Relaxed structures: ScBi2FeO6

Biaxial strain was applied to ScBi2FeO6 in the (0001) plane. Positive strain is tensile. The atoms and the rest of the lattice relaxed, so that the only stress is the imposed one.

ScBi2FeO6 (R3), +2% biaxial strain in the (0001) plane, other dimensions held, spin-polarized, not the ground state, relaxed in PBEsol:
{"group": "R3", "cell": {"a": 5.754, "c": 14.069}, "sites": [["Bi", "3a", 0, 0, 0.0052], ["Bi", "3a", 0, 0, 0.5013], ["Fe", "3a", 0, 0, 0.2244], ["O", "9b", 0.0996, 0.7397, 0.7846], ["O", "9b", 0.1021, 0.3486, 0.2826], ["Sc", "3a", 0, 0, 0.7215]]}
